Relaxed structures: NbS

In NbS, one S atom in 18 was replaced by N, Cl or Te. All runs used one cell of 36 atoms, in which the atoms and the lattice relaxed.

N substituting for S in NbS (P63/mmc), 1 in 18, relaxed in r2SCAN:
{"group": "R3m", "cell": {"a": 9.881, "c": 19.707}, "sites": [["N", "3a", 0, 0, 0.695], ["Nb", "9b", 0.1971, 0.0985, 0.6154], ["Nb", "9b", 0.198, 0.099, 0.7727], ["Nb", "9b", 0.2188, 0.1094, 0.1116], ["Nb", "9b", 0.2199, 0.11, 0.9442], ["Nb", "9b", 0.2207, 0.4414, 0.9454], ["Nb", "9b", 0.221, 0.442, 0.1103], ["S", "3a", 0, 0, 0.0277], ["S", "3a", 0, 0, 0.3612], ["S", "9b", 0.1071, 0.5535, 0.8638], ["S", "9b", 0.1083, 0.5542, 0.1925], ["S", "9b", 0.1111, 0.2222, 0.8605], ["S", "18c", 0.0021, 0.3311, 0.6945]]}

N substituting for S in NbS (P63/mmc), 1 in 18, relaxed in PBEsol:
{"group": "R3m", "cell": {"a": 9.731, "c": 19.633}, "sites": [["N", "3a", 0, 0, 0.0285], ["Nb", "9b", 0.2045, 0.1023, 0.9482], ["Nb", "9b", 0.2047, 0.1024, 0.1065], ["Nb", "9b", 0.2211, 0.4422, 0.2783], ["Nb", "9b", 0.2212, 0.1106, 0.4451], ["Nb", "9b", 0.2213, 0.1106, 0.2775], ["Nb", "9b", 0.2219, 0.4437, 0.4439], ["S", "3a", 0, 0, 0.3613], ["S", "3a", 0, 0, 0.6944], ["S", "9b", 0.1069, 0.5535, 0.1966], ["S", "9b", 0.1086, 0.5543, 0.5264], ["S", "9b", 0.1107, 0.2214, 0.1938], ["S", "18c", 0.0014, 0.3366, 0.6944]]}

N substituting for S in NbS (P63/mmc), 1 in 18, relaxed in r2SCAN+SOC:
{"group": "R3m", "cell": {"a": 9.882, "c": 19.71}, "sites": [["N", "3a", 0, 0, 0.695], ["Nb", "9b", 0.1971, 0.0985, 0.6154], ["Nb", "9b", 0.1978, 0.0989, 0.7727], ["Nb", "9b", 0.2183, 0.1092, 0.1116], ["Nb", "9b", 0.2199, 0.1099, 0.9441], ["Nb", "9b", 0.2203, 0.4405, 0.1103], ["Nb", "9b", 0.2209, 0.4418, 0.9455], ["S", "3a", 0, 0, 0.0276], ["S", "3a", 0, 0, 0.3616], ["S", "9b", 0.1073, 0.5536, 0.8639], ["S", "9b", 0.1084, 0.5542, 0.1924], ["S", "9b", 0.111, 0.5555, 0.5272], ["S", "18c", 0.0022, 0.331, 0.6944]]}

N substituting for S in NbS (P63/mmc), 1 in 18, relaxed in HSE06:
{"group": "R3m", "cell": {"a": 9.775, "c": 19.645}, "sites": [["N", "3a", 0, 0, 0.0285], ["Nb", "9b", 0.1997, 0.0999, 0.9487], ["Nb", "9b", 0.2005, 0.1003, 0.1062], ["Nb", "9b", 0.2196, 0.1098, 0.445], ["Nb", "9b", 0.2202, 0.1101, 0.2773], ["Nb", "9b", 0.2208, 0.4416, 0.2786], ["Nb", "9b", 0.2209, 0.4419, 0.4438], ["S", "3a", 0, 0, 0.3611], ["S", "3a", 0, 0, 0.6945], ["S", "9b", 0.107, 0.5535, 0.1969], ["S", "9b", 0.1088, 0.5544, 0.5262], ["S", "9b", 0.1109, 0.2219, 0.1937], ["S", "18c", 0.0017, 0.3374, 0.6944]]}

Cl substituting for S in NbS (P63/mmc), 1 in 18, relaxed in r2SCAN:
{"group": "R3m", "cell": {"a": 9.925, "c": 19.941}, "sites": [["Cl", "3a", 0, 0, 0.6969], ["Nb", "9b", 0.2092, 0.4183, 0.4475], ["Nb", "9b", 0.2112, 0.4224, 0.2752], ["Nb", "9b", 0.2177, 0.1088, 0.9444], ["Nb", "9b", 0.2185, 0.1093, 0.4449], ["Nb", "9b", 0.2194, 0.1097, 0.1113], ["Nb", "9b", 0.2219, 0.4437, 0.9433], ["S", "3a", 0, 0, 0.0274], ["S", "3a", 0, 0, 0.36], ["S", "9b", 0.1091, 0.2182, 0.5325], ["S", "9b", 0.11, 0.22, 0.1926], ["S", "9b", 0.1105, 0.2209, 0.858], ["S", "18c", 0.0016, 0.3335, 0.0278]]}

Cl substituting for S in NbS (P63/mmc), 1 in 18, relaxed in PBEsol:
{"group": "R3m", "cell": {"a": 9.761, "c": 19.862}, "sites": [["Cl", "3a", 0, 0, 0.6945], ["Nb", "9b", 0.2169, 0.4337, 0.4471], ["Nb", "9b", 0.2173, 0.4347, 0.2753], ["Nb", "9b", 0.2217, 0.1108, 0.4443], ["Nb", "9b", 0.2217, 0.1108, 0.1111], ["Nb", "9b", 0.2218, 0.1109, 0.9447], ["Nb", "9b", 0.2221, 0.111, 0.2776], ["S", "3a", 0, 0, 0.0275], ["S", "3a", 0, 0, 0.3611], ["S", "9b", 0.1104, 0.2208, 0.5285], ["S", "9b", 0.1106, 0.2211, 0.1941], ["S", "9b", 0.1111, 0.2222, 0.8606], ["S", "18c", 0.0008, 0.3335, 0.3611]]}

Cl substituting for S in NbS (P63/mmc), 1 in 18, relaxed in r2SCAN+SOC:
{"group": "R3m", "cell": {"a": 9.928, "c": 19.934}, "sites": [["Cl", "3a", 0, 0, 0.6977], ["Nb", "9b", 0.2088, 0.4176, 0.4475], ["Nb", "9b", 0.2115, 0.423, 0.2751], ["Nb", "9b", 0.2178, 0.1089, 0.9443], ["Nb", "9b", 0.2188, 0.1094, 0.4448], ["Nb", "9b", 0.2191, 0.1095, 0.1113], ["Nb", "9b", 0.2218, 0.4436, 0.9432], ["S", "3a", 0, 0, 0.0272], ["S", "3a", 0, 0, 0.3599], ["S", "9b", 0.109, 0.218, 0.5325], ["S", "9b", 0.1101, 0.2201, 0.1928], ["S", "9b", 0.1104, 0.2209, 0.8579], ["S", "18c", 0.0016, 0.3335, 0.0278]]}

Cl substituting for S in NbS (P63/mmc), 1 in 18, relaxed in HSE06:
{"group": "R3m", "cell": {"a": 9.821, "c": 19.855}, "sites": [["Cl", "3a", 0, 0, 0.6976], ["Nb", "9b", 0.2109, 0.4219, 0.4473], ["Nb", "9b", 0.214, 0.4281, 0.2752], ["Nb", "9b", 0.2194, 0.1097, 0.9445], ["Nb", "9b", 0.2195, 0.1097, 0.1113], ["Nb", "9b", 0.2198, 0.1099, 0.4446], ["Nb", "9b", 0.2221, 0.4442, 0.9435], ["S", "3a", 0, 0, 0.0272], ["S", "3a", 0, 0, 0.3604], ["S", "9b", 0.1093, 0.2187, 0.531], ["S", "9b", 0.1103, 0.2207, 0.1934], ["S", "9b", 0.1107, 0.2214, 0.8587], ["S", "18c", 0.0011, 0.3335, 0.0277]]}

Te substituting for S in NbS (P63/mmc), 1 in 18, relaxed in r2SCAN:
{"group": "R3m", "cell": {"a": 10.014, "c": 19.947}, "sites": [["Nb", "9b", 0.204, 0.4081, 0.7799], ["Nb", "9b", 0.2051, 0.4102, 0.6097], ["Nb", "9b", 0.2131, 0.1065, 0.2773], ["Nb", "9b", 0.2165, 0.1083, 0.7795], ["Nb", "9b", 0.2211, 0.1106, 0.4437], ["Nb", "9b", 0.2222, 0.1111, 0.6093], ["S", "3a", 0, 0, 0.3612], ["S", "3a", 0, 0, 0.6929], ["S", "9b", 0.1086, 0.2172, 0.8696], ["S", "9b", 0.1089, 0.2179, 0.5229], ["S", "9b", 0.1109, 0.2218, 0.1913], ["S", "18c", 0.0066, 0.3344, 0.3611], ["Te", "3a", 0, 0, 0.0297]]}

Te substituting for S in NbS (P63/mmc), 1 in 18, relaxed in PBEsol:
{"group": "R3m", "cell": {"a": 9.866, "c": 19.853}, "sites": [["Nb", "9b", 0.2081, 0.4161, 0.609], ["Nb", "9b", 0.2085, 0.4169, 0.7805], ["Nb", "9b", 0.2182, 0.1091, 0.2778], ["Nb", "9b", 0.2188, 0.1094, 0.7792], ["Nb", "9b", 0.2212, 0.1106, 0.6097], ["Nb", "9b", 0.2219, 0.4438, 0.1102], ["S", "3a", 0, 0, 0.3609], ["S", "3a", 0, 0, 0.694], ["S", "9b", 0.1085, 0.2169, 0.5239], ["S", "9b", 0.1085, 0.217, 0.867], ["S", "9b", 0.1109, 0.2218, 0.1927], ["S", "18c", 0.0056, 0.3351, 0.3612], ["Te", "3a", 0, 0, 0.0283]]}

Te substituting for S in NbS (P63/mmc), 1 in 18, relaxed in r2SCAN+SOC:
{"group": "R3m", "cell": {"a": 10.015, "c": 19.948}, "sites": [["Nb", "9b", 0.204, 0.4079, 0.4466], ["Nb", "9b", 0.2052, 0.4105, 0.2763], ["Nb", "9b", 0.2132, 0.1066, 0.9439], ["Nb", "9b", 0.2168, 0.1084, 0.4461], ["Nb", "9b", 0.2213, 0.1106, 0.1105], ["Nb", "9b", 0.2222, 0.4443, 0.9427], ["S", "3a", 0, 0, 0.0278], ["S", "3a", 0, 0, 0.3595], ["S", "9b", 0.1086, 0.2172, 0.5363], ["S", "9b", 0.1089, 0.2179, 0.1896], ["S", "9b", 0.1109, 0.2218, 0.8579], ["S", "18c", 0.0065, 0.3344, 0.0277], ["Te", "3a", 0, 0, 0.6965]]}

Te substituting for S in NbS (P63/mmc), 1 in 18, relaxed in HSE06:
{"group": "R3m", "cell": {"a": 9.916, "c": 19.861}, "sites": [["Nb", "9b", 0.2045, 0.409, 0.7801], ["Nb", "9b", 0.2065, 0.413, 0.6094], ["Nb", "9b", 0.2155, 0.1078, 0.2775], ["Nb", "9b", 0.218, 0.109, 0.7793], ["Nb", "9b", 0.2208, 0.1104, 0.4438], ["Nb", "9b", 0.2222, 0.4444, 0.276], ["S", "3a", 0, 0, 0.3608], ["S", "3a", 0, 0, 0.693], ["S", "9b", 0.1083, 0.2167, 0.8691], ["S", "9b", 0.1089, 0.2177, 0.5234], ["S", "9b", 0.1109, 0.2218, 0.1913], ["S", "18c", 0.0063, 0.3346, 0.3611], ["Te", "3a", 0, 0, 0.0302]]}
